Crystal record: In7P2As5 (R3m)

The starting structure is that of InAs (F-43m), with 2/7 of the As replaced by P in one ordered arrangement.

How was it computed?
Structure relaxed by PBE in the program VASP. Relaxed separately: the machine-learned potential PET-OMat-S.

Computing times, on virtual CPUs of a shared server
Method | k-points | One run
PBE (VASP) | 7×7×7 | 3.2 min on 6 CPUs
PET-OMat-S | n/a | under 1 s on 1 CPU
One run is the wall time to compute the 14-atom cell from scratch, at fixed geometry with those k-points, plus any analysis of its bands, orbitals and charges, which differs between methods.

The formation energy's elemental references include orthorhombic P.

Where are the atoms?
The crystal is trigonal (R3m). Its primitive cell in extended XYZ format, in Å:
14
Lattice="-4.3303 0 0 2.1651 -3.7501 0 2.1651 1.25 24.7426" pbc="T T T"
P 0 0 0.006
P 0 0 10.582
As 0 0 21.267
As 2.165 -1.25 17.677
As 0 -2.5 14.086
As -2.165 -1.25 7.099
As 0 -2.5 3.511
In 0 0 23.946
In 2.165 -1.25 20.352
In 0 -2.5 16.761
In 0 0 13.169
In -2.165 -1.25 9.778
In 0 -2.5 6.185
In 0 0 2.594

What does the calculation predict?
Property | Method and value
Formation energy (eV/atom) | PBE gives −0.233, PET-OMat-S gives −0.227
Volume per atom (Å³) | PBE gives 28.70, PET-OMat-S gives 28.72
Bulk modulus (GPa) | PET-OMat-S gives 51

It has no band gap in PBE.

What is known of its stability?
At 0 K, PET-OMat-S finds no imaginary vibration in a supercell of 56 atoms.